Relaxed structures from a DFT study of Cl on S's site in WS2 (P63/mmc)

They can include metastable forms and reference structures, such as a clean host or a free molecule. Learned potentials proposed many of the starting structures, and made any amorphous part.

A periodic cell (ClS35W18, charge +1), relaxed in r2SCAN+rVV10:
54
Lattice="9.5115 0 0 4.7557 8.2372 0 0 0 12.4942" pbc="T T T"
S 1.589 0.914 1.566
S 4.759 0.914 1.567
S 7.929 0.914 1.566
S 3.174 3.66 1.566
S 6.344 3.66 1.566
S 9.515 3.661 1.566
S 4.759 6.405 1.566
S 7.93 6.405 1.567
S 11.1 6.406 1.567
W 3.168 1.824 3.123
W 6.338 1.824 3.124
W 9.509 1.824 3.121
W 4.753 4.569 3.124
W 7.923 4.569 3.123
W 11.095 4.569 3.124
W 6.338 7.314 3.123
W 9.509 7.315 3.124
W 12.679 7.314 3.124
S 1.589 0.913 4.678
S 4.759 0.914 4.681
S 7.93 0.913 4.678
S 3.174 3.659 4.681
S 6.345 3.659 4.681
S 9.515 3.659 4.679
S 4.76 6.405 4.681
S 7.929 6.405 4.681
S 11.101 6.405 4.681
S 3.175 1.827 7.81
S 6.333 1.827 7.81
Cl 9.51 1.825 7.765
S 4.756 4.573 7.822
S 7.92 4.579 7.804
S 11.099 4.577 7.808
S 6.343 7.311 7.804
S 9.509 7.318 7.803
S 12.678 7.31 7.809
W 1.609 0.902 9.369
W 4.759 0.915 9.363
W 7.91 0.902 9.368
W 3.166 3.657 9.375
W 6.357 3.657 9.373
W 9.514 3.686 9.368
W 4.762 6.42 9.374
W 7.932 6.408 9.365
W 11.099 6.407 9.363
S 3.166 1.815 10.933
S 6.343 1.814 10.931
S 9.509 1.826 10.894
S 4.757 4.574 10.927
S 7.938 4.577 10.933
S 11.084 4.574 10.933
S 6.352 7.324 10.933
S 9.511 7.317 10.928
S 12.671 7.324 10.931

A periodic cell (ClS35W18, charge -1), relaxed in r2SCAN+rVV10:
54
Lattice="9.5115 0 0 4.7557 8.2372 0 0 0 12.4942" pbc="T T T"
S 1.587 0.922 1.537
S 4.758 0.92 1.536
S 7.93 0.921 1.536
S 3.174 3.67 1.539
S 6.34 3.669 1.539
S 9.513 3.664 1.537
S 4.758 6.414 1.538
S 7.93 6.414 1.54
S 11.096 6.413 1.54
W 3.169 1.835 3.094
W 6.337 1.833 3.093
W 9.509 1.83 3.098
W 4.751 4.581 3.101
W 7.923 4.576 3.097
W 11.092 4.575 3.097
W 6.338 7.324 3.098
W 9.507 7.325 3.1
W 12.679 7.324 3.097
S 1.594 0.922 4.653
S 4.759 0.925 4.656
S 7.923 0.92 4.654
S 3.172 3.669 4.66
S 6.343 3.667 4.657
S 9.513 3.667 4.657
S 4.758 6.417 4.659
S 7.929 6.411 4.657
S 11.098 6.411 4.658
Cl 9.505 1.465 7.429
S 3.172 1.859 7.801
S 6.339 1.853 7.803
S 4.754 4.57 7.83
S 6.36 7.283 7.81
S 9.508 7.301 7.825
S 12.656 7.266 7.813
S 7.989 4.535 7.876
S 11.043 4.528 7.867
W 1.545 0.944 9.31
W 4.763 0.918 9.348
W 7.975 0.921 9.308
W 3.169 3.684 9.394
W 6.358 3.687 9.39
W 4.759 6.413 9.369
W 7.93 6.412 9.403
W 11.097 6.403 9.397
W 9.519 3.718 9.546
S 3.149 1.811 10.901
S 6.366 1.813 10.896
S 9.503 1.811 10.918
S 4.759 4.588 10.947
S 6.333 7.378 10.909
S 9.51 7.352 10.938
S 12.691 7.365 10.915
S 7.884 4.619 10.999
S 11.138 4.613 11.005

A periodic cell (ClS35W18, atomic moments summing to 0.9 μB), relaxed in r2SCAN+rVV10:
54
Lattice="9.5115 0 0 4.7557 8.2372 0 0 0 12.4942" pbc="T T T"
S 1.587 0.918 1.548
S 4.758 0.919 1.546
S 7.929 0.919 1.547
S 3.173 3.665 1.547
S 6.342 3.665 1.547
S 9.513 3.663 1.546
S 4.758 6.41 1.547
S 7.928 6.412 1.548
S 11.098 6.411 1.547
W 3.168 1.83 3.104
W 6.337 1.829 3.104
W 9.508 1.828 3.105
W 4.752 4.574 3.106
W 7.922 4.574 3.104
W 11.093 4.574 3.104
W 6.337 7.319 3.106
W 9.507 7.321 3.106
W 12.678 7.319 3.105
S 1.59 0.918 4.661
S 4.758 0.919 4.663
S 7.926 0.918 4.661
S 3.172 3.665 4.664
S 6.344 3.664 4.664
S 9.513 3.666 4.662
S 4.758 6.409 4.664
S 7.929 6.409 4.664
S 11.098 6.409 4.663
Cl 9.515 1.641 7.607
S 3.181 1.841 7.796
S 6.334 1.837 7.798
S 4.755 4.573 7.819
S 7.95 4.566 7.829
S 11.07 4.561 7.834
S 6.351 7.288 7.791
S 9.507 7.311 7.813
S 12.665 7.288 7.799
W 1.599 0.901 9.331
W 7.928 0.899 9.333
W 4.762 0.921 9.351
W 3.167 3.667 9.373
W 6.361 3.668 9.37
W 4.76 6.421 9.364
W 7.923 6.415 9.38
W 11.103 6.41 9.376
W 9.512 3.732 9.46
S 3.158 1.815 10.91
S 6.356 1.815 10.907
S 9.512 1.824 10.871
S 4.759 4.577 10.923
S 6.34 7.346 10.922
S 9.509 7.336 10.928
S 12.682 7.344 10.923
S 7.902 4.606 10.966
S 11.119 4.599 10.966

A periodic cell (ClS75W38, charge +1), relaxed in r2SCAN+rVV10:
114
Lattice="-11.0967 -8.2372 0 -12.6819 5.4914 0 -6.341 0 -12.4942" pbc="T T T"
S -15.852 -7.323 -10.935
S -23.78 -4.577 -10.934
S -20.61 -4.576 -10.935
S -17.438 -4.576 -10.935
S -14.267 -4.576 -10.935
S -25.364 -1.831 -10.934
S -22.194 -1.831 -10.934
S -19.024 -1.831 -10.934
S -15.853 -1.83 -10.934
S -12.682 -1.831 -10.934
S -9.513 -1.832 -10.934
S -23.779 0.914 -10.934
S -20.609 0.914 -10.934
S -17.439 0.914 -10.934
S -14.268 0.915 -10.934
S -11.099 0.914 -10.934
S -7.928 0.914 -10.935
S -19.024 3.659 -10.935
S -15.853 3.659 -10.934
W -17.438 -6.407 -9.377
W -14.266 -6.406 -9.374
W -25.364 -3.661 -9.373
W -22.194 -3.661 -9.373
W -19.024 -3.66 -9.374
W -15.851 -3.66 -9.373
W -12.681 -3.661 -9.372
W -23.778 -0.915 -9.372
W -20.608 -0.915 -9.372
W -17.438 -0.916 -9.372
W -14.266 -0.915 -9.372
W -11.096 -0.915 -9.372
W -7.926 -0.917 -9.373
W -22.193 1.83 -9.372
W -19.023 1.83 -9.372
W -15.852 1.83 -9.372
W -12.682 1.831 -9.372
W -9.513 1.831 -9.374
W -17.438 4.575 -9.374
S -15.853 -7.323 -7.815
S -20.61 -4.576 -7.812
S -17.438 -4.576 -7.815
S -14.267 -4.576 -7.812
S -11.097 -4.577 -7.811
S -25.364 -1.831 -7.812
S -22.194 -1.831 -7.811
S -19.024 -1.831 -7.811
S -15.852 -1.831 -7.811
S -12.682 -1.831 -7.811
S -9.512 -1.831 -7.811
S -20.609 0.915 -7.811
S -17.438 0.914 -7.811
S -14.268 0.915 -7.811
S -11.098 0.915 -7.811
S -7.927 0.915 -7.815
S -19.023 3.66 -7.812
S -15.853 3.66 -7.812
S -12.683 3.661 -7.811
Cl -17.44 -6.409 -4.742
S -14.258 -6.409 -4.686
S -11.092 -6.409 -4.684
S -22.187 -3.663 -4.683
S -19.026 -3.652 -4.687
S -15.851 -3.652 -4.687
S -12.689 -3.666 -4.682
S -9.517 -3.664 -4.684
S -20.609 -0.909 -4.685
S -17.439 -0.906 -4.687
S -14.269 -0.912 -4.686
S -11.105 -0.92 -4.686
S -7.935 -0.922 -4.686
S -4.751 -0.921 -4.686
S -19.025 1.838 -4.682
S -15.851 1.83 -4.685
S -12.684 1.83 -4.686
S -9.521 1.828 -4.687
S -14.26 4.573 -4.687
W -12.678 -7.325 -3.125
W -20.599 -4.582 -3.122
W -17.438 -4.551 -3.123
W -14.28 -4.583 -3.121
W -11.102 -4.581 -3.121
W -7.929 -4.573 -3.122
W -22.189 -1.832 -3.122
W -19.024 -1.826 -3.126
W -15.856 -1.827 -3.126
W -12.689 -1.833 -3.123
W -9.518 -1.834 -3.125
W -6.343 -1.819 -3.121
W -17.439 0.921 -3.123
W -14.269 0.915 -3.122
W -11.101 0.912 -3.126
W -7.95 0.902 -3.122
W -4.734 0.903 -3.121
W -15.849 3.66 -3.125
W -12.678 3.657 -3.123
S -14.267 -6.417 -1.557
S -11.095 -6.41 -1.559
S -22.186 -3.665 -1.561
S -19.013 -3.656 -1.559
S -15.863 -3.656 -1.558
S -12.69 -3.665 -1.561
S -9.516 -3.661 -1.56
S -6.342 -3.652 -1.561
S -20.606 -0.912 -1.559
S -17.439 -0.91 -1.561
S -14.271 -0.915 -1.56
S -11.102 -0.918 -1.561
S -7.936 -0.909 -1.558
S -4.747 -0.909 -1.559
S -15.852 1.833 -1.56
S -12.681 1.828 -1.559
S -9.511 1.82 -1.558
S -6.342 1.831 -1.596
S -14.262 4.574 -1.561

A periodic cell (ClS75W38, charge -1), relaxed in r2SCAN+rVV10:
114
Lattice="-11.0967 -8.2372 0 -12.6819 5.4914 0 -6.341 0 -12.4942" pbc="T T T"
S -15.852 -7.324 -10.93
S -23.778 -4.579 -10.919
S -20.609 -4.575 -10.921
S -17.438 -4.575 -10.922
S -14.266 -4.571 -10.921
S -25.359 -1.83 -10.92
S -22.192 -1.828 -10.914
S -19.023 -1.83 -10.915
S -15.853 -1.829 -10.917
S -12.685 -1.83 -10.917
S -9.517 -1.834 -10.921
S -23.779 0.916 -10.916
S -20.608 0.913 -10.915
S -17.437 0.913 -10.916
S -14.268 0.913 -10.916
S -11.103 0.913 -10.921
S -7.93 0.913 -10.93
S -19.024 3.656 -10.924
S -15.851 3.654 -10.92
W -17.439 -6.411 -9.366
W -14.267 -6.406 -9.367
W -25.364 -3.662 -9.359
W -22.193 -3.661 -9.356
W -19.024 -3.663 -9.357
W -15.852 -3.662 -9.358
W -12.683 -3.66 -9.354
W -23.778 -0.915 -9.354
W -20.607 -0.916 -9.352
W -17.438 -0.916 -9.352
W -14.268 -0.915 -9.353
W -11.099 -0.915 -9.357
W -7.928 -0.916 -9.364
W -22.194 1.83 -9.355
W -19.023 1.83 -9.355
W -15.852 1.828 -9.353
W -12.683 1.828 -9.355
W -9.514 1.83 -9.366
W -17.438 4.574 -9.364
S -15.848 -7.325 -7.811
S -20.607 -4.58 -7.796
S -17.438 -4.581 -7.799
S -14.27 -4.58 -7.796
S -11.098 -4.577 -7.792
S -25.368 -1.831 -7.798
S -22.194 -1.832 -7.791
S -19.023 -1.835 -7.791
S -15.854 -1.835 -7.791
S -12.682 -1.831 -7.791
S -9.511 -1.829 -7.796
S -20.608 0.916 -7.791
S -17.439 0.916 -7.79
S -14.267 0.915 -7.789
S -11.095 0.916 -7.795
S -7.932 0.912 -7.81
S -19.024 3.666 -7.797
S -15.854 3.663 -7.797
S -12.683 3.661 -7.795
Cl -6.332 1.514 -5.072
S -14.272 -6.389 -4.686
S -11.098 -6.412 -4.672
S -22.17 -3.666 -4.661
S -12.706 -3.669 -4.659
S -9.517 -3.679 -4.681
S -4.74 -0.951 -4.69
S -20.604 -0.931 -4.663
S -14.274 -0.93 -4.665
S -11.102 -0.929 -4.683
S -7.941 -0.944 -4.688
S -19.022 1.814 -4.678
S -15.848 1.811 -4.676
S -12.675 1.825 -4.676
S -9.503 1.852 -4.687
S -14.262 4.567 -4.688
S -18.973 -3.693 -4.625
S -15.909 -3.694 -4.62
S -17.438 -0.927 -4.645
W -7.872 0.94 -3.173
W -4.804 0.929 -3.173
W -12.694 -7.336 -3.127
W -20.582 -4.569 -3.09
W -14.295 -4.574 -3.091
W -11.101 -4.58 -3.112
W -7.929 -4.58 -3.111
W -22.198 -1.834 -3.104
W -19.029 -1.828 -3.081
W -15.847 -1.827 -3.08
W -12.681 -1.833 -3.107
W -9.522 -1.847 -3.121
W -6.341 -1.837 -3.133
W -17.437 0.916 -3.104
W -14.26 0.91 -3.111
W -11.082 0.902 -3.129
W -15.84 3.646 -3.121
W -12.68 3.66 -3.117
W -17.446 -4.55 -2.958
S -14.305 -6.437 -1.575
S -11.118 -6.414 -1.557
S -6.345 -3.648 -1.553
S -11.087 -0.915 -1.556
S -7.924 -0.881 -1.592
S -4.758 -0.887 -1.589
S -12.66 1.826 -1.562
S -9.474 1.802 -1.574
S -14.269 4.573 -1.558
S -22.196 -3.669 -1.546
S -12.685 -3.669 -1.547
S -9.513 -3.664 -1.55
S -19.047 -3.631 -1.482
S -15.832 -3.634 -1.485
S -20.623 -0.906 -1.537
S -17.439 -0.902 -1.532
S -14.252 -0.907 -1.537
S -15.845 1.831 -1.547
S -6.338 1.805 -1.545

A periodic cell (ClS75W38, atomic moments summing to 0.9 μB), relaxed in r2SCAN+rVV10:
114
Lattice="-11.0967 -8.2372 0 -12.6819 5.4914 0 -6.341 0 -12.4942" pbc="T T T"
S -15.853 -7.323 -10.934
S -23.779 -4.577 -10.933
S -20.609 -4.576 -10.933
S -17.438 -4.576 -10.933
S -14.267 -4.575 -10.933
S -25.363 -1.83 -10.932
S -22.194 -1.829 -10.93
S -19.024 -1.831 -10.932
S -15.853 -1.83 -10.932
S -12.683 -1.831 -10.932
S -9.513 -1.831 -10.933
S -23.779 0.915 -10.931
S -20.609 0.915 -10.932
S -17.438 0.914 -10.932
S -14.268 0.915 -10.932
S -11.1 0.915 -10.934
S -7.928 0.914 -10.935
S -19.024 3.659 -10.934
S -15.853 3.659 -10.932
W -17.438 -6.408 -9.374
W -14.266 -6.405 -9.373
W -25.364 -3.661 -9.371
W -22.193 -3.66 -9.37
W -19.024 -3.661 -9.371
W -15.852 -3.66 -9.371
W -12.682 -3.66 -9.37
W -23.778 -0.914 -9.369
W -20.608 -0.915 -9.369
W -17.437 -0.915 -9.37
W -14.267 -0.915 -9.37
W -11.097 -0.915 -9.371
W -7.927 -0.916 -9.373
W -22.193 1.831 -9.37
W -19.023 1.831 -9.371
W -15.852 1.829 -9.37
W -12.683 1.83 -9.37
W -9.513 1.831 -9.373
W -17.438 4.575 -9.372
S -15.851 -7.323 -7.815
S -20.609 -4.577 -7.808
S -17.438 -4.576 -7.812
S -14.268 -4.577 -7.808
S -11.097 -4.576 -7.808
S -25.365 -1.831 -7.809
S -22.194 -1.83 -7.808
S -19.023 -1.831 -7.807
S -15.853 -1.831 -7.808
S -12.683 -1.83 -7.808
S -9.513 -1.831 -7.809
S -20.608 0.915 -7.808
S -17.439 0.914 -7.808
S -14.268 0.915 -7.808
S -11.098 0.915 -7.809
S -7.93 0.914 -7.815
S -19.024 3.661 -7.81
S -15.853 3.66 -7.81
S -12.683 3.661 -7.809
Cl -6.34 1.653 -4.882
S -14.26 -6.403 -4.685
S -11.095 -6.412 -4.676
S -22.18 -3.665 -4.669
S -18.999 -3.667 -4.652
S -12.693 -3.668 -4.667
S -9.517 -3.673 -4.677
S -20.607 -0.92 -4.671
S -17.438 -0.92 -4.659
S -14.268 -0.922 -4.672
S -11.101 -0.925 -4.679
S -7.939 -0.946 -4.689
S -4.743 -0.946 -4.689
S -19.023 1.823 -4.677
S -15.848 1.819 -4.676
S -12.68 1.826 -4.678
S -9.516 1.834 -4.686
S -14.261 4.569 -4.683
S -15.878 -3.667 -4.649
W -12.685 -7.329 -3.123
W -20.592 -4.582 -3.107
W -14.284 -4.583 -3.107
W -11.1 -4.583 -3.113
W -7.93 -4.579 -3.112
W -22.194 -1.833 -3.11
W -19.031 -1.825 -3.096
W -15.845 -1.824 -3.095
W -12.682 -1.834 -3.11
W -9.514 -1.842 -3.119
W -6.342 -1.835 -3.123
W -17.436 0.916 -3.109
W -14.263 0.911 -3.112
W -11.092 0.909 -3.123
W -7.933 0.893 -3.145
W -4.75 0.894 -3.145
W -15.849 3.651 -3.12
W -12.68 3.657 -3.117
W -17.44 -4.508 -3.018
S -14.282 -6.427 -1.564
S -11.105 -6.414 -1.553
S -22.19 -3.668 -1.554
S -12.686 -3.668 -1.552
S -9.515 -3.664 -1.551
S -6.342 -3.656 -1.552
S -11.093 -0.917 -1.554
S -7.928 -0.907 -1.563
S -4.751 -0.908 -1.565
S -15.847 1.83 -1.55
S -12.671 1.828 -1.556
S -9.495 1.811 -1.563
S -6.34 1.827 -1.603
S -14.266 4.573 -1.557
S -19.047 -3.634 -1.508
S -15.83 -3.635 -1.508
S -20.618 -0.908 -1.542
S -17.439 -0.906 -1.54
S -14.257 -0.909 -1.542

A periodic cell (ClS35W18, charge +1), relaxed in HSE06:
54
Lattice="9.5115 0 0 4.7557 8.2372 0 0 0 12.4942" pbc="T T T"
S 1.588 0.913 1.576
S 4.758 0.913 1.577
S 7.927 0.913 1.576
S 3.173 3.659 1.576
S 6.343 3.659 1.576
S 9.514 3.66 1.576
S 4.758 6.404 1.576
S 7.929 6.404 1.576
S 11.098 6.405 1.577
W 3.168 1.824 3.124
W 6.338 1.824 3.124
W 9.509 1.824 3.121
W 4.753 4.569 3.124
W 7.923 4.569 3.123
W 11.095 4.569 3.124
W 6.338 7.314 3.123
W 9.509 7.315 3.124
W 12.68 7.314 3.124
S 1.588 0.912 4.668
S 4.758 0.913 4.671
S 7.929 0.912 4.668
S 3.173 3.658 4.671
S 6.343 3.659 4.671
S 9.514 3.658 4.669
S 4.759 6.404 4.671
S 7.928 6.404 4.671
S 11.099 6.404 4.671
S 3.176 1.828 7.82
S 6.334 1.828 7.82
Cl 9.512 1.826 7.775
S 4.757 4.574 7.832
S 7.921 4.58 7.814
S 11.1 4.578 7.818
S 6.344 7.311 7.814
S 9.51 7.319 7.813
S 12.679 7.311 7.819
W 1.609 0.902 9.369
W 4.759 0.915 9.363
W 7.91 0.902 9.368
W 3.166 3.657 9.375
W 6.357 3.657 9.373
W 9.514 3.686 9.368
W 4.762 6.42 9.374
W 7.932 6.408 9.365
W 11.099 6.406 9.363
S 3.167 1.817 10.923
S 6.344 1.815 10.921
S 9.51 1.827 10.884
S 4.758 4.575 10.917
S 7.939 4.578 10.923
S 11.085 4.575 10.923
S 6.353 7.325 10.923
S 9.512 7.318 10.918
S 12.672 7.325 10.921

A periodic cell (ClS35W18, net moment 1 μB), relaxed in HSE06:
54
Lattice="9.5115 0 0 4.7557 8.2372 0 0 0 12.4942" pbc="T T T"
S 1.586 0.918 1.558
S 4.756 0.918 1.557
S 7.927 0.918 1.558
S 3.172 3.664 1.558
S 6.341 3.664 1.558
S 9.512 3.663 1.557
S 4.756 6.409 1.558
S 7.927 6.41 1.559
S 11.097 6.41 1.558
W 3.168 1.83 3.105
W 6.336 1.829 3.105
W 9.508 1.828 3.104
W 4.752 4.574 3.107
W 7.922 4.574 3.105
W 11.093 4.574 3.105
W 6.337 7.319 3.105
W 9.508 7.321 3.106
W 12.678 7.319 3.105
S 1.589 0.917 4.649
S 7.925 0.916 4.649
S 4.757 0.918 4.654
S 3.171 3.664 4.654
S 6.342 3.663 4.654
S 9.512 3.664 4.652
S 4.756 6.409 4.654
S 7.927 6.408 4.654
S 11.097 6.408 4.654
Cl 9.518 1.638 7.609
S 3.182 1.84 7.805
S 6.335 1.836 7.806
S 4.756 4.576 7.823
S 7.948 4.563 7.843
S 11.072 4.558 7.848
S 6.353 7.289 7.804
S 9.51 7.309 7.824
S 12.667 7.289 7.809
W 1.601 0.902 9.331
W 7.927 0.902 9.331
W 4.761 0.919 9.35
W 3.176 3.661 9.368
W 6.349 3.663 9.366
W 4.761 6.418 9.362
W 7.923 6.413 9.379
W 11.106 6.411 9.377
W 9.511 3.747 9.476
S 3.161 1.816 10.898
S 6.355 1.815 10.895
S 9.514 1.83 10.861
S 4.759 4.58 10.913
S 6.339 7.348 10.909
S 9.51 7.335 10.915
S 12.686 7.346 10.911
S 7.888 4.609 10.959
S 11.134 4.602 10.958

A periodic cell (ClS35W18, charge -1), relaxed in HSE06:
54
Lattice="9.5115 0 0 4.7557 8.2372 0 0 0 12.4942" pbc="T T T"
S 1.587 0.921 1.549
S 4.756 0.92 1.547
S 7.927 0.921 1.549
S 9.512 3.664 1.549
S 3.172 3.669 1.551
S 6.34 3.668 1.551
S 4.757 6.413 1.55
S 7.928 6.414 1.552
S 11.095 6.413 1.552
W 3.17 1.835 3.096
W 6.335 1.833 3.095
W 9.508 1.831 3.098
W 4.752 4.579 3.101
W 7.923 4.577 3.098
W 11.093 4.577 3.098
W 6.338 7.323 3.098
W 9.507 7.325 3.101
W 12.678 7.323 3.098
S 1.594 0.92 4.639
S 4.757 0.923 4.647
S 7.92 0.919 4.639
S 3.17 3.667 4.649
S 6.343 3.666 4.648
S 9.512 3.666 4.647
S 4.757 6.415 4.649
S 7.927 6.41 4.648
S 11.097 6.411 4.649
Cl 9.509 1.457 7.429
S 3.173 1.861 7.81
S 6.342 1.855 7.811
S 4.754 4.569 7.84
S 6.362 7.276 7.817
S 9.51 7.305 7.835
S 12.657 7.262 7.82
S 7.993 4.534 7.891
S 11.038 4.527 7.881
W 1.549 0.935 9.305
W 4.764 0.922 9.347
W 7.973 0.917 9.303
W 3.168 3.685 9.393
W 6.355 3.686 9.39
W 4.759 6.41 9.368
W 7.931 6.415 9.402
W 11.098 6.408 9.397
W 9.518 3.729 9.564
S 3.15 1.813 10.887
S 6.369 1.815 10.883
S 9.507 1.813 10.902
S 4.759 4.588 10.935
S 6.333 7.376 10.898
S 9.511 7.355 10.925
S 12.694 7.366 10.904
S 7.875 4.625 10.992
S 11.146 4.621 10.997

A periodic cell (ClS35W18, net moment 1 μB), relaxed in HSE06:
54
Lattice="9.5115 0 0 4.7557 8.2372 0 0 0 12.4942" pbc="T T T"
S 1.589 0.911 1.568
S 4.76 0.911 1.569
S 7.931 0.911 1.568
S 3.176 3.658 1.569
S 6.345 3.658 1.569
S 9.516 3.658 1.568
S 4.76 6.402 1.57
S 7.931 6.403 1.57
S 11.101 6.403 1.568
W 3.17 1.822 3.115
W 6.34 1.822 3.115
W 9.511 1.822 3.115
W 4.755 4.567 3.118
W 7.926 4.568 3.116
W 11.098 4.568 3.115
W 6.34 7.313 3.116
W 9.511 7.313 3.117
W 12.682 7.312 3.115
S 1.59 0.911 4.662
S 4.76 0.911 4.663
S 7.929 0.909 4.659
S 3.175 3.656 4.664
S 6.346 3.656 4.664
S 9.517 3.66 4.66
S 4.761 6.403 4.665
S 7.931 6.403 4.663
S 11.102 6.403 4.664
Cl 9.361 1.921 7.622
S 6.31 1.825 7.822
S 4.757 4.569 7.836
S 7.908 4.593 7.814
S 11.113 4.575 7.816
S 9.501 7.318 7.834
S 12.686 7.308 7.818
S 3.145 1.81 7.859
S 6.344 7.339 7.852
W 7.918 0.916 9.343
W 9.512 3.677 9.342
W 4.765 0.915 9.386
W 3.173 3.659 9.379
W 6.356 3.653 9.373
W 4.763 6.41 9.377
W 7.931 6.394 9.389
W 11.104 6.405 9.361
W 1.659 0.866 9.484
S 6.366 1.813 10.921
S 9.516 1.824 10.873
S 4.763 4.569 10.921
S 7.95 4.553 10.92
S 11.083 4.569 10.909
S 9.523 7.306 10.925
S 12.677 7.332 10.907
S 3.213 1.84 10.969
S 6.354 7.265 10.969

A periodic cell (ClS35W18, charge +1), relaxed in DD-RSH-CAM:
54
Lattice="9.5115 0 0 4.7557 8.2372 0 0 0 12.4942" pbc="T T T"
S 1.588 0.913 1.573
S 4.758 0.913 1.574
S 7.928 0.913 1.573
S 3.174 3.659 1.573
S 6.343 3.659 1.573
S 9.514 3.66 1.573
S 4.758 6.405 1.573
S 7.929 6.405 1.574
S 11.099 6.405 1.574
W 3.168 1.824 3.123
W 6.338 1.824 3.123
W 9.509 1.824 3.121
W 4.754 4.569 3.124
W 7.923 4.569 3.123
W 11.095 4.569 3.123
W 6.338 7.315 3.123
W 9.509 7.315 3.124
W 12.68 7.315 3.124
S 1.588 0.913 4.671
S 4.758 0.913 4.673
S 7.929 0.913 4.672
S 3.174 3.659 4.673
S 6.344 3.659 4.673
S 9.514 3.659 4.672
S 4.759 6.404 4.673
S 7.929 6.404 4.673
S 11.1 6.404 4.673
S 3.176 1.828 7.818
S 6.334 1.829 7.819
Cl 9.511 1.826 7.766
S 4.756 4.573 7.829
S 7.92 4.579 7.812
S 11.101 4.577 7.816
S 6.343 7.311 7.812
S 9.51 7.318 7.812
S 12.679 7.311 7.817
W 1.61 0.901 9.368
W 4.759 0.916 9.364
W 7.91 0.903 9.368
W 3.166 3.657 9.375
W 6.356 3.658 9.374
W 9.514 3.686 9.368
W 4.762 6.419 9.373
W 7.931 6.407 9.366
W 11.1 6.406 9.364
S 3.166 1.816 10.926
S 6.344 1.815 10.924
S 9.511 1.826 10.886
S 4.758 4.574 10.921
S 7.939 4.577 10.927
S 11.084 4.574 10.926
S 6.353 7.325 10.927
S 9.511 7.317 10.92
S 12.672 7.325 10.924

A periodic cell (ClS35W18, net moment 1 μB), relaxed in DD-RSH-CAM:
54
Lattice="9.5115 0 0 4.7557 8.2372 0 0 0 12.4942" pbc="T T T"
S 1.587 0.918 1.555
S 4.757 0.918 1.555
S 7.927 0.918 1.555
S 3.172 3.665 1.556
S 6.341 3.664 1.556
S 9.512 3.663 1.554
S 4.757 6.41 1.556
S 7.928 6.411 1.557
S 11.097 6.411 1.556
W 3.168 1.83 3.105
W 6.337 1.829 3.105
W 9.508 1.828 3.104
W 4.752 4.575 3.107
W 7.922 4.574 3.105
W 11.093 4.574 3.105
W 6.337 7.319 3.106
W 9.508 7.321 3.107
W 12.678 7.319 3.105
S 1.59 0.917 4.652
S 4.757 0.918 4.656
S 7.925 0.917 4.652
S 3.171 3.664 4.657
S 6.343 3.663 4.657
S 9.513 3.664 4.654
S 4.757 6.409 4.657
S 7.928 6.409 4.656
S 11.098 6.408 4.656
Cl 9.517 1.638 7.61
S 3.182 1.839 7.802
S 6.335 1.836 7.804
S 4.755 4.576 7.82
S 7.947 4.563 7.84
S 11.072 4.558 7.846
S 6.352 7.289 7.801
S 9.509 7.309 7.821
S 12.667 7.289 7.807
W 1.601 0.902 9.33
W 4.761 0.918 9.349
W 7.926 0.902 9.331
W 3.176 3.661 9.368
W 6.349 3.663 9.366
W 4.761 6.419 9.362
W 7.923 6.413 9.379
W 11.106 6.411 9.377
W 9.511 3.747 9.475
S 3.161 1.815 10.9
S 6.355 1.815 10.897
S 9.513 1.829 10.863
S 4.758 4.58 10.915
S 6.339 7.348 10.912
S 9.509 7.334 10.918
S 12.685 7.346 10.913
S 7.888 4.608 10.961
S 11.134 4.602 10.96

A periodic cell (ClS35W18, charge -1), relaxed in DD-RSH-CAM:
54
Lattice="9.5115 0 0 4.7557 8.2372 0 0 0 12.4942" pbc="T T T"
S 1.587 0.921 1.546
S 4.757 0.92 1.545
S 7.928 0.921 1.546
S 3.173 3.669 1.549
S 6.34 3.669 1.549
S 9.512 3.665 1.547
S 4.757 6.413 1.548
S 7.929 6.414 1.55
S 11.095 6.414 1.55
W 3.17 1.835 3.096
W 6.336 1.833 3.095
W 9.509 1.83 3.098
W 4.752 4.58 3.102
W 7.923 4.577 3.099
W 11.093 4.577 3.099
W 6.338 7.323 3.098
W 9.507 7.325 3.101
W 12.679 7.323 3.098
S 1.594 0.921 4.642
S 4.758 0.924 4.65
S 7.921 0.919 4.643
S 9.513 3.667 4.65
S 3.17 3.668 4.652
S 6.343 3.666 4.651
S 4.757 6.416 4.652
S 7.928 6.411 4.651
S 11.097 6.411 4.652
Cl 9.508 1.459 7.431
S 3.172 1.86 7.806
S 6.341 1.855 7.808
S 4.754 4.569 7.837
S 6.361 7.276 7.814
S 9.509 7.304 7.832
S 12.657 7.262 7.817
S 7.992 4.534 7.888
S 11.039 4.527 7.878
W 1.55 0.934 9.305
W 4.763 0.921 9.346
W 7.971 0.916 9.303
W 3.169 3.684 9.393
W 6.355 3.685 9.389
W 4.759 6.411 9.368
W 7.93 6.415 9.401
W 11.099 6.408 9.396
W 9.518 3.729 9.562
S 3.149 1.812 10.89
S 6.368 1.815 10.886
S 9.506 1.813 10.902
S 4.759 4.587 10.938
S 6.333 7.377 10.901
S 9.511 7.355 10.927
S 12.694 7.366 10.907
S 7.876 4.625 10.993
S 11.146 4.62 10.998
